Relaxed structures: TaNbP2

The amount of Ge in TaNbP2 was varied, by putting it in place of one P atom (site 1 of 6) in cells of 36, 24 and 12 atoms. In each cell the atoms and the lattice relaxed.

TaNbP2 (Cm), relaxed in PBEsol:
{"group": "Cm", "cell": {"a": 15.046, "b": 3.312, "c": 9.952, "beta": 131.41}, "sites": [["Nb", "2a", 0.0002, 0.5, 0.1671], ["Nb", "2a", 0.2497, 0.5, 0.9166], ["Nb", "2a", 0.4998, 0, 0.8331], ["P", "2a", 0.1671, 0, 0.6671], ["P", "2a", 0.1675, 0, 0.001], ["P", "2a", 0.1679, 0, 0.3344], ["P", "2a", 0.4173, 0.5, 0.2506], ["P", "2a", 0.4174, 0.5, 0.9175], ["P", "2a", 0.4174, 0.5, 0.584], ["Ta", "2a", 0.2501, 0.5, 0.5834], ["Ta", "2a", 0.2503, 0.5, 0.2501], ["Ta", "2a", 0.4996, 0, 0.4994]]}

Ge substituting for P (site 1 of 6) in TaNbP2 (Cm), 5.56% Ge, relaxed in PBEsol:
36
Lattice="-0.9474 -4.9745 -7.4771 0.9474 -4.9745 7.4771 -7.538 4.9745 0.0505" pbc="T T T"
Nb -2.068 -3.286 -6.186
Ta -6.366 -1.649 -5.57
P -0.638 -4.974 -4.987
Ta -4.25 -3.314 -3.716
Ta -4.247 0 -3.714
Nb -1.024 -6.635 -3.111
Nb -1.024 -3.314 -3.111
P -6.042 -1.645 -3.081
P -6.042 1.645 -3.081
P -2.824 -4.975 -2.471
P -2.818 -1.648 -2.465
Nb -6.4 -3.285 -1.229
Nb -6.442 0 -1.201
P -0.696 -6.651 -0.61
Ta -3.216 -6.635 -0.601
Ta -3.216 -3.314 -0.601
P -0.696 -3.298 -0.61
Ta -3.264 0 -0.594
P -5.023 -4.975 0.03
P -5.02 -1.659 0.054
P -5.02 1.659 0.054
Nb -1.098 -4.975 1.247
Nb -1.12 -1.688 1.291
P -2.907 -6.62 1.899
Ta -5.418 -3.325 1.907
P -2.907 -3.329 1.899
Ta -5.409 0 1.915
P -2.897 0 1.897
P -7.204 -1.659 2.542
P -7.204 1.659 2.542
Ta -3.302 -1.661 3.761
Nb -0.076 -4.975 4.318
P -5.096 0 4.406
P -1.87 -3.327 5.012
Nb -5.453 -1.689 6.248
Ge 0.257 -4.975 6.867

Ge substituting for P (site 1 of 6) in TaNbP2 (Cm), 8.33% Ge, relaxed in PBEsol:
24
Lattice="-0.0003 6.6348 -0.0003 0.9411 1.6583 7.4871 7.5475 1.6584 -0.0581" pbc="T T T"
P 2.529 3.323 0.005
P 2.504 6.629 -0.016
Nb 6.425 3.349 1.234
Nb 6.426 6.603 1.234
P 4.643 1.657 1.84
Ta 2.127 1.654 1.863
Ta 2.12 4.98 1.857
P 4.628 4.978 1.853
P 0.337 3.323 2.502
P 0.313 6.629 2.479
Ta 4.238 3.311 3.713
Ta 4.238 6.64 3.713
Nb 7.464 3.315 4.266
P 2.447 4.978 4.342
Nb 7.469 6.636 4.316
P 2.437 1.657 4.359
P 5.669 4.968 4.963
P 5.671 8.301 4.965
Nb 2.079 3.349 6.206
Nb 2.079 6.602 6.206
Ta 5.22 3.315 6.834
Ge 7.795 3.318 6.816
Ta 5.271 6.637 6.833
P 7.8 6.633 6.825

Ge substituting for P (site 1 of 6) in TaNbP2 (Cm), 16.7% Ge, relaxed in PBEsol:
12
Lattice="0 3.3049 0 -0.9088 -1.6525 -7.5367 -7.5942 1.6525 0.0971" pbc="T T T"
P -5.977 0 -7.456
Nb -2.078 0 -6.178
Ta -6.376 1.652 -5.577
P -3.864 1.652 -5.599
P -8.188 3.305 -4.94
Ta -4.258 3.305 -3.721
Nb -1.008 0 -3.173
P -6.066 1.652 -3.087
P -2.814 1.652 -2.459
Nb -6.394 3.305 -1.239
Ge -0.682 0 -0.603
Ta -3.277 3.305 -0.576

Ge substituting for P (site 1 of 6) in TaNbP2 (Cm), 16.7% Ge, relaxed in r2SCAN:
12
Lattice="0 3.3266 0 -0.9468 -1.6633 -7.5944 -7.6572 1.6633 0.0671" pbc="T T T"
P -6.057 0 -7.533
Nb -2.115 0 -6.232
P -3.92 1.663 -5.656
Ta -6.445 1.663 -5.638
P -8.274 3.327 -5.013
Ta -4.306 3.327 -3.763
Nb -1.029 0 -3.197
P -6.13 1.663 -3.135
P -2.857 1.663 -2.491
Nb -6.453 3.327 -1.267
Ge -0.698 0 -0.616
Ta -3.304 3.327 -0.592
